Relaxed structures: MgPbO2

Sheets with different numbers of (001) layers were taken from layered MgPbO2, stacked as in the bulk. Indices refer to the conventional cell of the ordered crystal (P4mm). Each sheet stands free in vacuum, and its atoms and in-plane lattice relaxed.

A sheet of MgPbO2 (P4mm), 1 layer, relaxed in rev-vdW-DF2 (VASP):
12
Lattice="3.987 0 0 0 3.987 0 0 0 23.7156" pbc="T T F"
Pb 1.993 1.993 6.462
O 1.993 0 7.676
O 0 1.993 7.676
Pb 0 0 8.888
Mg 0 0 12.213
O 1.993 0 12.29
O 0 1.993 12.29
Mg 1.993 1.993 12.368
Pb 1.993 1.993 15.705
O 1.993 0 16.91
O 0 1.993 16.91
Mg 0 0 17.264

A sheet of MgPbO2 (P4mm), 1 layer, relaxed in r2SCAN+rVV10 (VASP):
12
Lattice="3.9502 0 0 0 3.9502 0 0 0 23.7156" pbc="T T F"
Pb 1.975 1.975 6.53
O 1.975 0 7.73
O 0 1.975 7.73
Pb 0 0 8.928
Mg 0 0 12.207
O 1.975 0 12.287
O 0 1.975 12.287
Mg 1.975 1.975 12.369
Pb 1.975 1.975 15.666
O 1.975 0 16.856
O 0 1.975 16.856
Mg 0 0 17.205

A sheet of MgPbO2 (P4mm), 2 layers, relaxed in rev-vdW-DF2 (VASP):
24
Lattice="3.9908 0 0 0 3.9908 0 0 0 37.2172" pbc="T T F"
Pb 1.995 1.995 6.451
O 1.995 0 7.663
O 0 1.995 7.663
Pb 0 0 8.874
Mg 0 0 12.196
O 1.995 0 12.269
O 0 1.995 12.269
Mg 1.995 1.995 12.342
Pb 1.995 1.995 15.649
O 1.995 0 16.853
O 0 1.995 16.853
Mg 0 0 17.214
Pb 1.995 1.995 20.016
O 1.995 0 21.23
O 0 1.995 21.23
Pb 0 0 22.441
Mg 0 0 25.744
O 1.995 0 25.816
O 0 1.995 25.816
Mg 1.995 1.995 25.89
Pb 1.995 1.995 29.22
O 1.995 0 30.423
O 0 1.995 30.423
Mg 0 0 30.776
